Relaxed structures from a DFT study of Co on Si's site in Si2ON2 (Cmc21)

They can include metastable forms and reference structures, such as a clean host or a free molecule. Learned potentials proposed many of the starting structures, and made any amorphous part.

A periodic cell (CoN64O32Si63, charge -3, atomic moments summing to 2 μB), relaxed in r2SCAN:
160
Lattice="-8.8846 0 9.712 8.8846 0 9.712 -8.8846 11.0019 0" pbc="T T T"
N -6.323 7.502 0.739
O -0.314 0.822 1.481
Si -10.242 10.358 2.323
Si -2.848 1.922 2.408
Si -1.569 4.675 2.421
Si -6.002 7.421 2.423
Si -7.317 10.159 2.413
O -4.43 7.062 2.688
O -8.836 9.735 2.898
N 2.003 0.639 3.222
N -2.495 3.444 3.182
N -6.936 6.174 3.181
N -6.346 8.91 3.199
N -2.065 0.666 3.258
Si 1.57 0.806 4.847
Si -11.718 9.111 4.783
Si -1.596 0.828 4.868
Si -6.011 3.572 4.855
Si -2.868 3.578 4.852
Si -7.309 6.323 4.853
Si -1.56 6.326 4.854
Si -6.017 9.069 4.857
O -0.009 1.143 5.104
O -4.439 3.931 5.082
O -8.882 6.642 5.101
O -4.443 9.387 5.142
N -6.36 2.068 5.589
N -2.508 2.083 5.634
N 2.49 2.05 5.633
N -6.941 4.814 5.608
N -1.936 4.818 5.611
N -6.388 7.557 5.62
N -2.491 7.563 5.606
N -10.838 10.328 5.637
N -6.946 10.302 5.631
Si -6.094 1.891 7.312
Si -2.922 1.924 7.295
Si 2.886 1.909 7.292
Si -7.305 4.663 7.289
Si -1.577 4.664 7.287
Si 1.574 4.666 7.289
Si -11.758 7.441 7.263
Si -6.022 7.413 7.288
Si -2.873 7.424 7.281
Si -10.475 10.183 7.295
Si -7.321 10.168 7.291
Si -1.568 10.18 7.303
O -4.486 1.593 7.538
O 4.461 1.597 7.54
O -0.002 4.336 7.535
O -8.892 4.37 7.511
O -4.447 7.079 7.52
O -8.898 9.871 7.561
N -7.113 0.71 7.888
N -6.385 3.443 8.033
N -2.514 3.434 8.043
N 2.5 3.421 8.043
N -10.835 6.197 8.031
N -6.954 6.184 8.04
N -1.94 6.18 8.032
N 1.948 6.174 8.035
N -11.388 8.934 8.047
N -6.404 8.921 8.045
N -2.541 8.936 8.017
N -1.974 0.69 8.051
N 1.949 0.673 8.051
Co -7.867 0.836 9.664
Si -1.602 0.836 9.72
Si 1.558 0.821 9.717
Si -6.048 3.522 9.738
Si -11.744 3.554 9.712
Si -2.903 3.591 9.714
Si 2.872 3.567 9.715
Si -10.467 6.336 9.706
Si -7.319 6.319 9.716
Si -1.574 6.329 9.71
Si 1.587 6.318 9.714
Si -14.957 9.092 9.734
Si -11.786 9.081 9.716
Si -6.031 9.07 9.717
Si -2.882 9.08 9.702
Si 7.56 0.819 9.825
O -4.46 3.946 9.931
O -8.894 6.671 9.943
O -13.348 9.384 9.947
O -4.466 9.386 9.949
O -0.019 1.147 9.953
O 4.443 3.896 9.954
O 0.006 6.633 9.951
N 6.412 2.067 10.445
N -2.516 7.553 10.441
N -1.954 10.276 10.414
N -6.437 2.109 10.5
N -2.517 2.081 10.476
N 2.481 2.061 10.468
N -10.837 4.829 10.462
N -6.947 4.832 10.468
N -1.943 4.814 10.463
N 1.926 4.793 10.462
N -11.383 7.577 10.474
N -6.395 7.563 10.468
N -15.922 10.177 10.499
N -10.851 10.324 10.473
N -6.964 10.31 10.468
Si -6.061 1.903 12.095
Si -2.904 1.933 12.15
Si 2.865 1.923 12.141
Si -7.298 4.65 12.137
Si -1.586 4.687 12.14
Si 1.565 4.671 12.139
Si -11.756 7.423 12.146
Si -5.993 7.413 12.135
Si -2.829 7.5 12.135
Si -10.476 10.185 12.147
Si -7.318 10.169 12.149
O 4.441 1.648 12.344
O -4.46 1.626 12.412
O -8.883 4.38 12.389
O -0.01 4.353 12.383
O -4.413 7.136 12.378
O -8.899 9.857 12.383
N -2.429 8.998 12.845
N -1.957 0.693 12.898
N 1.949 0.676 12.894
N -6.412 3.416 12.928
N -2.503 3.443 12.904
N 2.487 3.433 12.892
N -10.815 6.191 12.893
N -6.911 6.168 12.897
N -1.94 6.203 12.883
N -11.396 8.938 12.902
N -6.392 8.919 12.881
Si -1.572 0.831 14.575
Si 1.589 0.815 14.586
Si -6.026 3.552 14.576
Si -2.877 3.577 14.58
Si -7.291 6.315 14.566
Si -1.575 6.346 14.555
Si -11.757 9.084 14.582
Si -6.001 9.069 14.554
O 0.006 1.151 14.778
O -4.451 3.891 14.83
O -8.869 6.643 14.803
O -4.424 9.393 14.767
N -2.489 2.075 15.336
N -6.941 4.807 15.334
N -1.959 4.836 15.317
N -6.367 7.554 15.315
N -2.487 7.595 15.306
N -10.839 10.328 15.325
N -6.954 10.28 15.285
Si -2.827 1.897 17.031
Si -1.582 4.683 16.991
Si -6.018 7.438 16.999
Si -7.345 10.18 16.988
O -4.44 7.093 17.22
O -8.907 9.715 17.162
N -2.501 3.445 17.744
N -6.388 8.935 17.742
N -1.89 0.682 17.77

A periodic cell (CoN64O32Si63, charge -2, atomic moments summing to 2.8 μB), relaxed in r2SCAN:
160
Lattice="-8.8846 0 9.712 8.8846 0 9.712 -8.8846 11.0019 0" pbc="T T T"
N -6.311 7.495 0.731
Si -2.945 1.933 2.428
Si -1.577 4.67 2.416
Si -6.013 7.426 2.418
Si -10.455 10.207 2.421
Si -7.323 10.166 2.394
O -4.439 7.103 2.704
O -8.905 9.9 2.767
N -1.998 0.702 3.178
N 1.982 0.67 3.169
N -2.52 3.443 3.171
N -6.943 6.181 3.175
N -6.412 8.909 3.199
Si -1.582 0.844 4.836
Si 1.576 0.819 4.819
Si -6.011 3.582 4.836
Si -2.874 3.594 4.846
Si -7.313 6.324 4.85
Si -1.57 6.341 4.846
Si -11.761 9.094 4.845
Si -6.03 9.07 4.85
O -0.002 1.146 5.07
O -4.441 3.946 5.078
O -8.887 6.658 5.095
O -4.454 9.396 5.11
N -6.343 2.07 5.553
N -2.489 2.092 5.606
N 2.483 2.059 5.611
N -6.951 4.814 5.599
N -1.942 4.833 5.602
N -6.391 7.561 5.614
N -2.495 7.581 5.608
N -10.846 10.34 5.608
N -6.95 10.317 5.609
Si -6.038 1.903 7.264
Si -2.876 1.94 7.277
Si 2.854 1.914 7.277
Si -7.306 4.654 7.282
Si -1.57 4.686 7.275
Si 1.572 4.673 7.273
Si -11.757 7.431 7.279
Si -6.025 7.417 7.283
Si -2.874 7.437 7.283
Si -10.472 10.188 7.28
Si -7.323 10.173 7.275
Si -1.569 10.187 7.295
O -4.438 1.633 7.504
O 4.429 1.599 7.515
O -8.892 4.352 7.512
O -0.001 4.361 7.517
O -4.447 7.1 7.523
O -8.898 9.856 7.522
N -6.992 0.686 7.828
N -1.951 0.695 8.039
N 1.928 0.678 8.04
N -6.359 3.443 8.018
N -2.464 3.437 8.036
N 2.472 3.418 8.033
N -10.832 6.19 8.037
N -6.96 6.183 8.028
N -1.942 6.196 8.034
N 1.952 6.171 8.025
N -11.387 8.94 8.035
N -6.396 8.933 8.033
N -2.521 8.947 8.036
Si -1.602 0.848 9.716
Si 1.557 0.828 9.713
Co -7.413 0.902 9.709
Si -5.95 3.582 9.706
Si -2.864 3.622 9.701
Si 2.831 3.584 9.706
Si 5.939 3.594 9.71
Si -10.471 6.327 9.713
Si -7.321 6.31 9.705
Si 1.582 6.325 9.7
Si -1.556 6.351 9.707
Si -14.942 9.068 9.709
Si -11.781 9.088 9.707
Si -6.028 9.077 9.706
Si -2.875 9.099 9.713
Si 7.247 0.904 9.752
O 4.38 4.016 9.923
O -4.394 4.105 9.858
O 0.013 6.701 9.935
O -13.346 9.394 9.927
O -0.019 1.163 9.961
O -8.896 6.645 9.958
O -4.457 9.401 9.957
O -9.122 1.479 10.161
N 6.126 2.055 10.445
N -6.398 7.564 10.448
N -6.128 2.138 10.496
N -2.533 2.097 10.473
N 2.5 2.063 10.464
N -10.859 4.815 10.461
N -6.934 4.818 10.453
N -1.893 4.832 10.463
N 1.865 4.793 10.45
N -11.388 7.579 10.467
N -2.497 7.581 10.46
N -15.912 10.151 10.486
N -10.852 10.335 10.466
N -6.96 10.316 10.459
N -1.964 10.34 10.467
Si -5.963 1.923 12.122
Si -7.306 4.644 12.119
Si -1.571 4.692 12.144
Si 1.554 4.681 12.135
Si -11.76 7.433 12.142
Si -6.019 7.406 12.117
Si -2.872 7.442 12.132
Si -10.463 10.184 12.136
Si -7.326 10.165 12.136
Si -2.873 1.937 12.161
Si 2.831 1.922 12.152
O -8.89 4.358 12.375
O -0.01 4.357 12.426
O -4.442 7.091 12.364
O -8.897 9.812 12.36
O -4.404 1.598 12.546
O 4.386 1.6 12.481
N -1.905 0.702 12.887
N 1.892 0.681 12.881
N -6.392 3.427 12.914
N 2.486 3.448 12.873
N -2.499 3.457 12.898
N -10.823 6.191 12.885
N -6.944 6.169 12.876
N -1.946 6.202 12.893
N -11.395 8.948 12.896
N -6.38 8.92 12.861
N -2.509 8.95 12.884
Si -7.307 6.315 14.549
Si -6.027 9.06 14.541
Si -1.562 0.84 14.573
Si 1.577 0.816 14.583
Si -6.024 3.566 14.567
Si -2.88 3.588 14.572
Si -1.575 6.34 14.568
Si -11.764 9.095 14.572
O 0.003 1.17 14.823
O -4.451 3.904 14.831
O -8.88 6.656 14.8
O -4.453 9.397 14.795
N -2.495 2.082 15.324
N -6.949 4.81 15.317
N -1.958 4.834 15.326
N -6.368 7.542 15.297
N -2.494 7.587 15.319
N -10.846 10.339 15.325
N -6.993 10.261 15.252
Si -2.876 1.922 16.998
Si -1.581 4.673 17.001
Si -6.017 7.426 16.981
Si -7.324 10.18 16.968
O -4.44 7.087 17.218
O -8.902 9.786 17.195
N -6.394 8.917 17.725
N -1.966 0.685 17.763
N -2.531 3.445 17.751

A periodic cell (CoN64O32Si63, atomic moments summing to 4.4 μB), relaxed in r2SCAN:
160
Lattice="-8.8846 0 9.712 8.8846 0 9.712 -8.8846 11.0019 0" pbc="T T T"
N -6.355 7.531 0.747
Si -2.908 1.925 2.433
Si -1.576 4.67 2.424
Si -6.009 7.414 2.431
Si -7.313 10.167 2.448
O -4.438 7.096 2.688
O -8.892 9.869 2.682
N -1.963 0.689 3.176
N 1.963 0.679 3.186
N -2.512 3.436 3.178
N -6.943 6.176 3.179
N -6.392 8.916 3.196
Si -1.577 0.831 4.845
Si -6.012 3.582 4.839
Si 1.573 0.822 4.855
Si -2.871 3.584 4.853
Si -7.313 6.324 4.854
Si -1.569 6.331 4.852
Si -11.753 9.081 4.851
Si -6.015 9.069 4.865
O -0.001 1.147 5.086
O -4.443 3.915 5.097
O -8.883 6.653 5.102
O -4.444 9.4 5.106
N -6.366 2.065 5.579
N -2.494 2.075 5.608
N 2.494 2.064 5.613
N -6.948 4.81 5.605
N -1.943 4.823 5.607
N -6.382 7.558 5.614
N -2.498 7.569 5.609
N -10.833 10.325 5.607
N -6.945 10.313 5.612
Si -5.99 1.934 7.249
Si -2.854 1.925 7.282
Si 2.861 1.915 7.285
Si -7.32 4.663 7.279
Si -1.569 4.676 7.279
Si 1.57 4.668 7.283
Si -11.751 7.423 7.281
Si -6.016 7.412 7.286
Si -2.872 7.42 7.282
Si -10.457 10.174 7.279
Si -7.316 10.165 7.284
Si -1.588 10.177 7.287
O -4.428 1.607 7.527
O 4.433 1.594 7.523
O -8.891 4.34 7.526
O -0.001 4.348 7.527
O -4.443 7.088 7.529
O -8.888 9.84 7.526
N -6.916 0.658 7.921
N -1.938 0.68 8.04
N 1.937 0.674 8.038
N -6.384 3.425 8.031
N -2.48 3.43 8.038
N 2.486 3.423 8.037
N -10.826 6.184 8.038
N -6.949 6.173 8.036
N -1.938 6.184 8.037
N 1.946 6.175 8.034
N -11.381 8.932 8.038
N -6.389 8.924 8.036
N -2.51 8.931 8.036
Si -1.576 0.83 9.715
Si 1.567 0.822 9.711
Si 7.243 0.85 9.724
Co -7.319 0.857 9.69
Si -5.979 3.611 9.702
Si -2.85 3.591 9.708
Si 2.852 3.576 9.71
Si 5.975 3.586 9.709
Si -10.465 6.321 9.713
Si -7.323 6.322 9.709
Si -1.564 6.335 9.71
Si 1.572 6.317 9.706
Si -14.889 9.039 9.697
Si -11.749 9.077 9.71
Si -6.021 9.071 9.709
Si -2.878 9.075 9.709
O -4.413 3.979 9.914
O 4.411 3.953 9.945
O -13.326 9.403 9.938
O -0.004 1.152 9.962
O -9.014 1.29 10.048
O -8.893 6.648 9.96
O 0.007 6.675 9.951
O -4.451 9.395 9.956
N -6.261 2.125 10.51
N -2.51 2.073 10.468
N 2.502 2.06 10.463
N 6.266 2.064 10.46
N -10.843 4.811 10.465
N -6.943 4.816 10.465
N -1.918 4.822 10.466
N 1.908 4.803 10.459
N -11.389 7.566 10.466
N -6.388 7.557 10.456
N -2.498 7.568 10.465
N -15.818 10.238 10.495
N -10.832 10.321 10.468
N -6.95 10.311 10.46
N -1.965 10.32 10.464
Si 2.853 1.918 12.14
Si -7.313 4.663 12.141
Si -1.57 4.677 12.143
Si 1.562 4.67 12.135
Si -11.754 7.425 12.142
Si -6.013 7.411 12.127
Si -2.868 7.424 12.139
Si -10.452 10.172 12.14
Si -7.317 10.162 12.134
Si -1.581 10.183 12.134
Si -5.974 1.926 12.177
Si -2.852 1.925 12.15
O 4.415 1.59 12.43
O -8.888 4.343 12.381
O -0.004 4.344 12.4
O -4.441 7.09 12.377
O -8.885 9.822 12.378
O -4.412 1.585 12.451
N -1.912 0.687 12.893
N 1.922 0.675 12.884
N -6.384 3.434 12.913
N -2.5 3.44 12.897
N 2.495 3.435 12.883
N -10.821 6.186 12.89
N -6.944 6.178 12.889
N -1.939 6.187 12.895
N -11.387 8.937 12.895
N -6.378 8.923 12.876
N -2.502 8.935 12.89
Si -6.009 9.062 14.547
Si -1.565 0.829 14.573
Si 1.573 0.817 14.561
Si -6.017 3.578 14.581
Si -2.872 3.582 14.571
Si -7.313 6.321 14.561
Si -1.571 6.331 14.569
Si -11.756 9.08 14.569
O 0.006 1.154 14.831
O -4.444 3.903 14.826
O -8.882 6.656 14.812
O -4.443 9.401 14.806
N -2.498 2.071 15.32
N -6.947 4.816 15.325
N -1.946 4.823 15.324
N -6.374 7.555 15.31
N -2.496 7.573 15.321
N -10.833 10.322 15.322
N -6.964 10.284 15.282
Si -2.88 1.924 16.992
Si -1.58 4.669 16.999
Si -6.01 7.408 16.983
Si -7.329 10.137 16.957
O -4.438 7.094 17.237
O -8.898 9.845 17.233
N -2.52 3.436 17.75
N -6.396 8.915 17.737
N -1.967 0.68 17.752

A periodic cell (CoN64O32Si63, charge -4, atomic moments summing to 2.7 μB), relaxed in r2SCAN:
160
Lattice="-8.8846 0 9.712 8.8846 0 9.712 -8.8846 11.0019 0" pbc="T T T"
Si -2.841 3.516 0.014
N -6.32 7.508 0.734
O -0.344 0.743 1.758
Si -10.201 10.412 2.347
Si -2.862 1.904 2.428
Si -1.569 4.66 2.424
Si -6.004 7.438 2.42
Si -7.369 10.173 2.409
O -4.433 7.059 2.687
O -8.839 9.663 2.968
N 2.025 0.635 3.226
N -2.481 3.433 3.201
N -6.939 6.187 3.176
N -6.337 8.927 3.185
N -2.197 0.619 3.327
Si 1.557 0.804 4.838
Si -6.001 3.58 4.841
Si -7.308 6.328 4.849
Si -11.717 9.111 4.789
Si -6.015 9.078 4.843
Si -1.624 0.817 4.882
Si -2.856 3.578 4.863
Si -1.561 6.327 4.855
O -0.026 1.124 5.079
O -4.429 3.941 5.077
O -8.881 6.635 5.108
O -4.439 9.387 5.137
N -6.334 2.07 5.562
N 2.461 2.06 5.629
N -6.932 4.819 5.602
N -1.931 4.824 5.621
N -6.387 7.565 5.613
N -2.492 7.559 5.607
N -6.944 10.306 5.631
N -2.484 2.098 5.661
N -10.844 10.32 5.667
Si -6.053 1.892 7.282
Si -2.887 1.935 7.312
Si 2.87 1.918 7.285
Si -7.299 4.661 7.281
Si -1.568 4.674 7.294
Si 1.579 4.673 7.284
Si -11.752 7.434 7.272
Si -6.014 7.418 7.28
Si -2.865 7.431 7.288
Si -10.469 10.174 7.313
Si -7.316 10.168 7.291
Si -1.57 10.197 7.3
O -4.45 1.626 7.541
O 4.438 1.623 7.518
O 0.006 4.344 7.532
O -8.886 4.376 7.5
O -4.442 7.078 7.513
O -8.889 9.858 7.574
N -7.01 0.683 7.836
N 1.935 0.679 8.047
N -6.369 3.442 8.02
N 2.492 3.429 8.041
N -10.834 6.188 8.037
N -6.95 6.187 8.031
N -1.936 6.183 8.039
N 1.952 6.178 8.028
N -6.387 8.926 8.041
N -2.517 8.929 8.021
N -1.957 0.686 8.066
N -2.481 3.438 8.061
N -11.383 8.926 8.063
Si -1.601 0.832 9.735
Si 1.559 0.819 9.716
Co -7.758 0.892 9.655
Si -6.023 3.53 9.724
Si -2.887 3.602 9.724
Si 2.88 3.57 9.711
Si -10.466 6.324 9.712
Si -7.313 6.321 9.708
Si -1.571 6.344 9.717
Si 1.593 6.324 9.708
Si -14.968 9.101 9.729
Si -11.793 9.076 9.725
Si -5.999 9.075 9.712
Si -2.834 9.12 9.713
Si 7.737 0.875 9.886
O 4.452 3.879 9.949
O -4.442 3.978 9.916
O 0.014 6.637 9.945
O -8.89 6.667 9.944
O -13.354 9.388 9.946
O -4.438 9.397 9.944
O -0.017 1.134 9.973
N -2.506 7.567 10.448
N -1.895 10.296 10.424
N -6.361 2.112 10.5
N -2.513 2.085 10.483
N 2.468 2.069 10.461
N 6.43 2.056 10.49
N -10.838 4.821 10.466
N -6.938 4.83 10.457
N -1.931 4.824 10.47
N 1.935 4.801 10.456
N -11.384 7.569 10.476
N -6.382 7.564 10.455
N -15.943 10.18 10.493
N -10.856 10.32 10.482
N -6.949 10.309 10.462
Si -6.038 1.898 12.104
Si 2.848 1.935 12.135
Si -7.293 4.648 12.126
Si -1.582 4.696 12.146
Si 1.566 4.686 12.132
Si -11.757 7.413 12.148
Si -5.98 7.409 12.123
Si -2.821 7.51 12.141
Si -7.31 10.167 12.142
Si -2.887 1.935 12.161
Si -10.469 10.178 12.153
O 4.415 1.682 12.348
O -4.44 1.626 12.443
O -8.877 4.382 12.383
O -0.006 4.361 12.38
O -4.407 7.117 12.37
O -8.89 9.84 12.368
N -1.935 0.693 12.896
N 1.935 0.681 12.883
N -6.405 3.418 12.921
N -2.496 3.449 12.904
N 2.478 3.447 12.884
N -10.817 6.181 12.895
N -6.91 6.17 12.885
N -1.939 6.202 12.893
N -11.395 8.929 12.898
N -6.376 8.917 12.867
N -2.435 8.988 12.862
Si -5.996 9.065 14.543
Si -1.565 0.829 14.583
Si 1.592 0.815 14.582
Si -6.031 3.554 14.57
Si -2.879 3.574 14.581
Si -7.289 6.317 14.554
Si -1.577 6.345 14.564
Si -11.75 9.081 14.58
O 0.013 1.168 14.784
O -4.456 3.892 14.825
O -8.867 6.647 14.793
O -4.425 9.386 14.784
N -2.501 2.072 15.321
N -6.942 4.811 15.326
N -1.963 4.833 15.325
N -6.362 7.55 15.305
N -2.483 7.593 15.32
N -10.814 10.31 15.299
N -6.968 10.265 15.251
Si -2.834 1.872 17.027
Si -1.585 4.666 17
Si -6.013 7.439 16.992
Si -7.334 10.18 16.966
O -8.898 9.738 17.146
O -4.437 7.088 17.221
N -1.95 0.656 17.731
N -2.5 3.428 17.75
N -6.389 8.928 17.735

A periodic cell (CoN32O16Si31, charge -1, net moment 4 μB), relaxed in HSE06:
80
Lattice="8.8846 -5.5009 0 -8.8846 -5.5009 0 0 -5.5009 -9.712" pbc="T T T"
Si 2.93 -12.927 -9.709
Si -1.572 -10.175 -9.704
Si 1.587 -10.2 -9.707
Co -7.382 -10.116 -9.699
Si 7.249 -10.119 -9.694
O -4.477 -12.537 -9.518
O 4.488 -12.475 -9.531
O 0.007 -9.871 -9.465
O -0.177 -15.071 -9.406
N -1.964 -11.687 -8.956
N 1.953 -11.707 -8.96
N 6.969 -11.669 -8.957
N 2.54 -8.977 -8.966
N 6.211 -8.942 -8.962
N -6.182 -8.895 -8.924
N -2.497 -8.921 -8.95
N 1.898 -6.287 -8.934
Si 1.584 -11.863 -7.289
Si -1.561 -11.837 -7.29
Si -5.953 -9.084 -7.278
Si -2.844 -9.073 -7.268
Si 2.847 -9.093 -7.278
Si 5.964 -9.069 -7.274
Si -1.561 -6.301 -7.283
Si 1.573 -6.338 -7.291
O 0.005 -12.183 -7.057
O 4.411 -9.397 -6.954
O -0.004 -6.606 -6.973
O -4.391 -9.41 -6.93
N -2.503 -13.063 -6.53
N 2.513 -13.086 -6.517
N -6.895 -10.334 -6.534
N -1.898 -10.316 -6.535
N 1.927 -10.343 -6.535
N 6.91 -10.304 -6.529
N -2.477 -7.556 -6.529
N 2.47 -7.592 -6.519
Si -1.551 -10.171 -4.855
Si 1.59 -10.195 -4.852
Si -6.013 -7.445 -4.856
Si -2.863 -7.42 -4.859
Si 2.872 -7.438 -4.865
Si 6.017 -7.414 -4.856
Si -1.571 -4.666 -4.863
Si 1.586 -4.693 -4.873
O 0.018 -9.858 -4.6
O -4.437 -7.123 -4.606
O 4.445 -7.095 -4.624
O 0.008 -4.367 -4.643
N -1.953 -11.671 -4.101
N 1.93 -11.724 -4.131
N -6.388 -8.954 -4.103
N -2.472 -8.924 -4.102
N 2.529 -8.946 -4.126
N 6.408 -8.919 -4.096
N -1.955 -6.17 -4.096
N 1.95 -6.197 -4.1
Si -2.872 -9.082 -2.434
Si 2.868 -9.104 -2.44
Si 1.585 -6.354 -2.425
Si -7.317 -6.339 -2.447
Si -1.571 -6.333 -2.424
Si 7.313 -6.326 -2.426
Si -2.861 -3.578 -2.425
Si 2.859 -3.592 -2.43
O -0.009 -12.179 -2.218
O -4.446 -9.399 -2.211
O 4.456 -9.397 -2.198
O 0.002 -6.655 -2.199
N 1.923 -10.334 -1.8
N -1.978 -10.332 -1.666
N -6.413 -7.598 -1.679
N -2.499 -7.574 -1.671
N 2.514 -7.586 -1.674
N 6.412 -7.58 -1.669
N -1.941 -4.824 -1.665
N 1.951 -4.843 -1.671
Si -2.919 -7.414 -0.003
Si -2.848 -1.899 -0.001
Si 2.842 -1.934 -0.001

A periodic cell (CoN32O16Si31, charge -2, net moment 3 μB), relaxed in HSE06:
80
Lattice="8.8846 -5.5009 0 -8.8846 -5.5009 0 0 -5.5009 -9.712" pbc="T T T"
Si -2.958 -12.907 -9.709
Si -1.574 -10.171 -9.696
Si 1.596 -10.216 -9.708
Si 7.254 -10.086 -9.66
Si -2.846 -7.381 -9.707
Si 2.799 -7.437 -9.708
O 4.497 -12.432 -9.557
O -4.51 -12.513 -9.528
O 0.01 -9.885 -9.463
O -0.238 -14.994 -9.278
N -1.985 -11.681 -8.952
N 1.95 -11.723 -8.968
N 2.569 -9.012 -8.975
N 6.137 -8.941 -8.963
N 6.97 -11.658 -8.944
N -6.106 -8.892 -8.934
N -2.493 -8.909 -8.944
N 1.807 -6.372 -8.938
Si 1.589 -11.88 -7.297
Si -1.561 -11.836 -7.291
Si -5.938 -9.097 -7.309
Si -2.843 -9.067 -7.26
Si 2.84 -9.099 -7.281
Si 5.945 -9.062 -7.271
Si -1.554 -6.288 -7.275
Si 1.563 -6.347 -7.313
O 0.003 -12.182 -7.063
O -4.377 -9.413 -6.896
O 4.4 -9.393 -6.92
O -0.012 -6.585 -6.91
N -2.503 -13.057 -6.526
N 2.513 -13.104 -6.525
N 1.927 -10.357 -6.542
N -6.874 -10.349 -6.543
N -1.889 -10.311 -6.533
N 6.89 -10.296 -6.52
N 2.459 -7.603 -6.521
N -2.473 -7.55 -6.523
Si -1.538 -10.164 -4.853
Si 1.606 -10.208 -4.851
Si -6.016 -7.464 -4.869
Si -2.861 -7.417 -4.855
Si 2.876 -7.448 -4.877
Si 6.022 -7.403 -4.851
Si -1.568 -4.66 -4.863
Si 1.597 -4.708 -4.891
O 0.015 -4.376 -4.655
O 0.03 -9.855 -4.609
O -4.438 -7.135 -4.609
O 4.449 -7.087 -4.631
N 1.921 -11.751 -4.157
N -1.953 -11.657 -4.091
N -6.38 -8.973 -4.11
N 2.557 -8.956 -4.145
N -2.455 -8.916 -4.093
N 6.428 -8.904 -4.09
N -1.965 -6.159 -4.088
N 1.95 -6.21 -4.107
Si -7.303 -6.332 -2.456
Si -2.864 -9.082 -2.424
Si 2.87 -9.117 -2.445
Si 1.592 -6.364 -2.43
Si -1.574 -6.33 -2.417
Si 7.332 -6.313 -2.413
Si -2.849 -3.563 -2.42
Si 2.86 -3.598 -2.434
O 0 -12.197 -2.24
O -4.44 -9.41 -2.223
O 4.473 -9.377 -2.209
O 0 -6.654 -2.208
N 1.931 -10.337 -1.87
N -6.413 -7.611 -1.689
N -2.512 -7.566 -1.664
N 2.53 -7.583 -1.689
N 6.429 -7.57 -1.66
N -1.935 -4.817 -1.659
N 1.949 -4.85 -1.677
N -1.961 -10.32 -1.649
Si 2.943 -7.443 -0.001
Co -7.419 -4.605 0

A periodic cell (CoN32O16Si31, charge -3, net moment 2 μB), relaxed in HSE06:
80
Lattice="8.8846 -5.5009 0 -8.8846 -5.5009 0 0 -5.5009 -9.712" pbc="T T T"
Si 2.834 -12.98 -9.698
Si 2.839 -7.415 -9.702
Si 7.533 -10.176 -9.61
O -4.438 -12.631 -9.51
O 4.41 -12.57 -9.525
O -0.002 -9.847 -9.521
N -2.452 -14.419 -8.977
N -1.957 -11.667 -8.972
N 1.92 -11.687 -8.973
N 6.912 -11.714 -9.017
N 2.544 -8.988 -8.986
N -2.514 -8.923 -8.987
N 2.466 -14.39 -8.926
N 1.891 -6.323 -8.931
O 8.56 -10.2 -8.26
Si -1.348 -6.135 -7.406
Si -1.582 -11.793 -7.298
Si 1.584 -11.843 -7.297
Si -6.018 -9.081 -7.339
Si 2.89 -9.077 -7.307
Si 6.047 -9.064 -7.306
Si -2.845 -8.982 -7.294
Si 1.591 -6.34 -7.312
O -0.008 -12.093 -7.051
O 4.468 -9.371 -7.091
O -4.414 -9.31 -7.034
O 0.066 -6.753 -6.847
N -2.399 -7.49 -6.579
N 2.465 -13.089 -6.518
N -2.484 -13.044 -6.533
N -6.839 -10.36 -6.509
N -1.957 -10.284 -6.548
N 1.994 -10.337 -6.541
N 6.839 -10.323 -6.466
N 2.538 -7.59 -6.525
Si -1.555 -10.151 -4.88
Si 1.613 -10.193 -4.864
Si -5.996 -7.443 -4.878
Si -2.819 -7.393 -4.93
Si 2.886 -7.438 -4.871
Si 6.029 -7.403 -4.861
Si -1.574 -4.663 -4.859
Si 1.603 -4.691 -4.881
O 0.029 -9.874 -4.672
O -4.412 -7.124 -4.671
O 4.458 -7.091 -4.61
O 0.017 -4.364 -4.645
N 1.961 -11.718 -4.138
N -1.954 -11.649 -4.113
N -6.372 -8.946 -4.104
N -2.443 -8.894 -4.116
N 2.526 -8.937 -4.126
N 6.41 -8.906 -4.095
N -1.952 -6.157 -4.088
N 1.964 -6.193 -4.102
Si -7.33 -6.321 -2.45
Si -2.816 -9.084 -2.432
Si 2.802 -9.113 -2.419
Si -1.577 -6.31 -2.431
Si 1.595 -6.329 -2.433
Si 7.313 -6.31 -2.425
Si -2.908 -3.56 -2.438
Si 2.892 -3.563 -2.434
O -0.019 -12.263 -2.276
O -4.41 -9.381 -2.226
O 4.411 -9.408 -2.209
O 0.004 -6.594 -2.195
N 1.801 -10.298 -1.839
N -1.91 -10.312 -1.669
N -6.384 -7.569 -1.689
N -2.471 -7.562 -1.68
N 2.483 -7.572 -1.685
N 6.349 -7.555 -1.701
N -1.973 -4.804 -1.682
N 1.975 -4.819 -1.685
Co 1.068 -10.155 -0.037
Si -2.867 -7.441 -0.009
Si -1.587 -4.653 -0.013
Si 1.585 -4.682 -0.011
Si -2.911 -1.902 -0.022
